Relaxed structures: WReO6

One point defect at a time was put into WReO6: Re vacancy; W vacancy; H interstitial. The perfect cell has 32 atoms. Its lattice was held, and the atoms relaxed.

WReO6 (P4/mmm), relaxed in PBE (CP2K):
{"group": "P4/mmm", "cell": {"a": 3.784, "c": 7.572}, "sites": [["O", "2e", 0, 0.5, 0.5], ["O", "2f", 0, 0.5, 0], ["O", "2g", 0, 0, 0.2536], ["Re", "1b", 0, 0, 0.5], ["W", "1a", 0, 0, 0]]}

A neutral Re vacancy in WReO6 (P4/mmm), 32-atom cell, relaxed in PBEsol (VASP):
{"group": "I4/mmm", "cell": {"a": 7.574, "c": 15.155}, "sites": [["O", "4e", 0, 0, 0.122], ["O", "4e", 0, 0, 0.3804], ["O", "8g", 0, 0.5, 0.1251], ["O", "8i", 0, 0.2625, 0], ["O", "8j", 0, 0.2495, 0.5], ["O", "16n", 0, 0.2505, 0.251], ["Re", "2b", 0, 0, 0.5], ["Re", "4c", 0, 0.5, 0], ["W", "4d", 0, 0.5, 0.25], ["W", "4e", 0, 0, 0.2356]]}

A neutral Re vacancy in WReO6 (P4/mmm), 32-atom cell, relaxed in PBE (CP2K):
{"group": "I4/mmm", "cell": {"a": 7.568, "c": 15.144}, "sites": [["O", "4e", 0, 0, 0.1226], ["O", "4e", 0, 0, 0.3814], ["O", "8g", 0, 0.5, 0.1251], ["O", "8i", 0, 0.2648, 0], ["O", "8j", 0, 0.2495, 0.5], ["O", "16n", 0, 0.2507, 0.2509], ["Re", "2b", 0, 0, 0.5], ["Re", "4c", 0, 0.5, 0], ["W", "4d", 0, 0.5, 0.25], ["W", "4e", 0, 0, 0.2349]]}

A neutral W vacancy in WReO6 (P4/mmm), 32-atom cell, relaxed in PBEsol (VASP):
{"group": "I4/mmm", "cell": {"a": 7.574, "c": 15.155}, "sites": [["O", "4e", 0, 0, 0.131], ["O", "4e", 0, 0, 0.3763], ["O", "8g", 0, 0.5, 0.1298], ["O", "8i", 0, 0.2579, 0], ["O", "8j", 0, 0.251, 0.5], ["O", "16n", 0, 0.2502, 0.2523], ["Re", "4d", 0, 0.5, 0.25], ["Re", "4e", 0, 0, 0.2437], ["W", "2b", 0, 0, 0.5], ["W", "4c", 0, 0.5, 0]]}

A neutral W vacancy in WReO6 (P4/mmm), 32-atom cell, relaxed in PBE (CP2K):
{"group": "I4/mmm", "cell": {"a": 7.568, "c": 15.144}, "sites": [["O", "4e", 0, 0, 0.1321], ["O", "4e", 0, 0, 0.3767], ["O", "8g", 0, 0.5, 0.1306], ["O", "8i", 0, 0.2597, 0], ["O", "8j", 0, 0.2511, 0.5], ["O", "16n", 0, 0.2501, 0.2524], ["Re", "4d", 0, 0.5, 0.25], ["Re", "4e", 0, 0, 0.2439], ["W", "2b", 0, 0, 0.5], ["W", "4c", 0, 0.5, 0]]}

A neutral H interstitial in WReO6 (P4/mmm), 32-atom cell, relaxed in PBEsol (VASP):
{"group": "I4mm", "cell": {"a": 7.574, "c": 15.155}, "sites": [["H", "2a", 0, 0, 0.2542], ["O", "8c", 0.2466, 0.2466, 0.8791], ["O", "8c", 0.247, 0.247, 0.6285], ["O", "8d", 0, 0.2306, 0.254], ["O", "8d", 0, 0.2499, 0.5023], ["O", "8d", 0, 0.25, 0.0053], ["O", "8d", 0, 0.26, 0.7536], ["Re", "8c", 0.25, 0.25, 0.0038], ["W", "8c", 0.2481, 0.2481, 0.7538]]}

A neutral H interstitial in WReO6 (P4/mmm), 32-atom cell, relaxed in PBE (CP2K):
{"group": "I4mm", "cell": {"a": 7.568, "c": 15.144}, "sites": [["H", "2a", 0, 0, 0.2537], ["O", "8c", 0.2471, 0.2471, 0.6282], ["O", "8c", 0.2472, 0.2472, 0.8794], ["O", "8d", 0, 0.232, 0.2538], ["O", "8d", 0, 0.25, 0.0051], ["O", "8d", 0, 0.25, 0.5025], ["O", "8d", 0, 0.2584, 0.7538], ["Re", "8c", 0.25, 0.25, 0.5038], ["W", "8c", 0.2479, 0.2479, 0.7538]]}
